Y2Ge2Te5 (P3m1)

Y2Ge2Te5 was derived from Sc2Ge2Te5 (P-3m1; itself made from Ge2Sb2Te5 by substitution) by replacing Sc by Y, then rearranging the Y and Ge atoms into a pattern of space group P3m1.

We optimised the atoms and lattice with plane-wave rVV10 in the DFT code, keeping the symmetry.

Computing times, on virtual CPUs of a shared Intel Xeon (Granite Rapids) server
Method | k-points | One run
rVV10 | 8×8×1 | 3.5 min on 2 CPUs
r2SCAN+rVV10 | 8×8×1 | 1.9 min on 2 CPUs
One run is the wall time to compute the 18-atom cell from scratch, at fixed geometry with those k-points, plus any analysis of its bands, orbitals and charges, which differs between methods.

The density of states is a broadened average over interpolated bands, and can be 20% or more from the value at the Fermi level itself. The geometry comes from the rVV10 functional, which tends to make lattice constants too large, by up to about 3%. In rVV10 another ordering, of space group P-3m1, lies 12 meV/atom lower.

Trigonal, P3m1 (No. 156), with a = 4.293 Å, c = 36.580 Å
Y 1a (0, 0, 0.3416), 1c (2/3, 1/3, 0.9448), 1b (1/3, 2/3, 0.0536), 1b (1/3, 2/3, 0.5513)
Ge 1a (0, 0, 0.8279), 1a (0, 0, 0.1708), 1a (0, 0, 0.6694), 1c (2/3, 1/3, 0.4466)
Te 1a (0, 0, 0.9991), 1a (0, 0, 0.4958), 1b (1/3, 2/3, 0.3990), 1b (1/3, 2/3, 0.8978), 1c (2/3, 1/3, 0.1005), 1c (2/3, 1/3, 0.5979), 1c (2/3, 1/3, 0.2963), 1c (2/3, 1/3, 0.7887), 1b (1/3, 2/3, 0.2101), 1b (1/3, 2/3, 0.7087)

Property | rVV10
Formation energy (eV/atom) | −0.762
Volume per atom (Å³) | 32.44
Density of states within 0.4 eV of E_F (states/eV per atom) | 0.23

It has no band gap in rVV10, and the states at the Fermi level are mainly Y d and Te p.